Relaxed structures: Fe3As

In Fe3As, every Fe atom was replaced by Mn, Co, Cu or Ru. Each began in the structure of Fe3As, and the atoms and the lattice relaxed within its symmetry.

Fe3As (Pm-3n), spin-polarized, relaxed in PBEsol (our DFT code):
{"group": "Pm-3n", "cell": {"a": 4.535}, "sites": [["As", "2a", 0, 0, 0], ["Fe", "6c", 0, 0.5, 0.25]]}

Fe3As (Pm-3n), spin-polarized, relaxed in MS-PBEl (VASP):
{"group": "Pm-3n", "cell": {"a": 4.595}, "sites": [["As", "2a", 0, 0, 0], ["Fe", "6c", 0, 0.5, 0.25]]}

Mn3As (Pm-3n), spin-polarized, relaxed in PBEsol (our DFT code):
{"group": "Pm-3n", "cell": {"a": 4.48}, "sites": [["As", "2a", 0, 0, 0], ["Mn", "6c", 0, 0.5, 0.25]]}

Mn3As (Pm-3n), spin-polarized, relaxed in r2SCAN (our DFT code) (doubtful):
{"group": "Pm-3n", "cell": {"a": 4.918}, "sites": [["As", "2a", 0, 0, 0], ["Mn", "6c", 0, 0.5, 0.25]]}

Mn3As (Pm-3n), spin-polarized, relaxed in MS-PBEl (VASP) (doubtful):
{"group": "Pm-3n", "cell": {"a": 4.592}, "sites": [["As", "2a", 0, 0, 0], ["Mn", "6c", 0, 0.5, 0.25]]}

Co3As (Pm-3n), spin-polarized, unstable to distortion according to a learned potential, relaxed in r2SCAN (our DFT code):
{"group": "Pm-3n", "cell": {"a": 4.536}, "sites": [["As", "2a", 0, 0, 0], ["Co", "6c", 0, 0.5, 0.25]]}

Co3As (Pm-3n), spin-polarized, unstable to distortion according to a learned potential, relaxed in MS-PBEl (VASP):
{"group": "Pm-3n", "cell": {"a": 4.532}, "sites": [["As", "2a", 0, 0, 0], ["Co", "6c", 0, 0.5, 0.25]]}

Cu3As (Pm-3n), unstable to distortion according to a learned potential, relaxed in PBEsol (our DFT code):
{"group": "Pm-3n", "cell": {"a": 4.675}, "sites": [["As", "2a", 0, 0, 0], ["Cu", "6c", 0, 0.5, 0.25]]}

Cu3As (Pm-3n), unstable to distortion according to a learned potential, relaxed in r2SCAN (our DFT code):
{"group": "Pm-3n", "cell": {"a": 4.7}, "sites": [["As", "2a", 0, 0, 0], ["Cu", "6c", 0, 0.5, 0.25]]}

Cu3As (Pm-3n), unstable to distortion according to a learned potential, relaxed in MS-PBEl (VASP):
{"group": "Pm-3n", "cell": {"a": 4.687}, "sites": [["As", "2a", 0, 0, 0], ["Cu", "6c", 0, 0.5, 0.25]]}

Ru3As (Pm-3n), unstable to distortion according to a learned potential, relaxed in PBEsol (our DFT code):
{"group": "Pm-3n", "cell": {"a": 4.82}, "sites": [["As", "2a", 0, 0, 0], ["Ru", "6c", 0, 0.5, 0.25]]}

Ru3As (Pm-3n), unstable to distortion according to a learned potential, relaxed in r2SCAN (our DFT code):
{"group": "Pm-3n", "cell": {"a": 4.84}, "sites": [["As", "2a", 0, 0, 0], ["Ru", "6c", 0, 0.5, 0.25]]}

Ru3As (Pm-3n), unstable to distortion according to a learned potential, relaxed in MS-PBEl (VASP):
{"group": "Pm-3n", "cell": {"a": 4.837}, "sites": [["As", "2a", 0, 0, 0], ["Ru", "6c", 0, 0.5, 0.25]]}

Ru3As (Pm-3n), held on the lattice of Fe3As, relaxed in PBEsol (our DFT code):
{"group": "Pm-3n", "cell": {"a": 4.535}, "sites": [["As", "2a", 0, 0, 0], ["Ru", "6c", 0, 0.5, 0.25]]}

Ru3As (Pm-3n), held on the lattice of Fe3As, relaxed in r2SCAN (our DFT code):
{"group": "Pm-3n", "cell": {"a": 4.626}, "sites": [["As", "2a", 0, 0, 0], ["Ru", "6c", 0, 0.5, 0.25]]}

Ru3As (Pm-3n), held on the lattice of Fe3As, relaxed in MS-PBEl (VASP):
{"group": "Pm-3n", "cell": {"a": 4.595}, "sites": [["As", "2a", 0, 0, 0], ["Ru", "6c", 0, 0.5, 0.25]]}
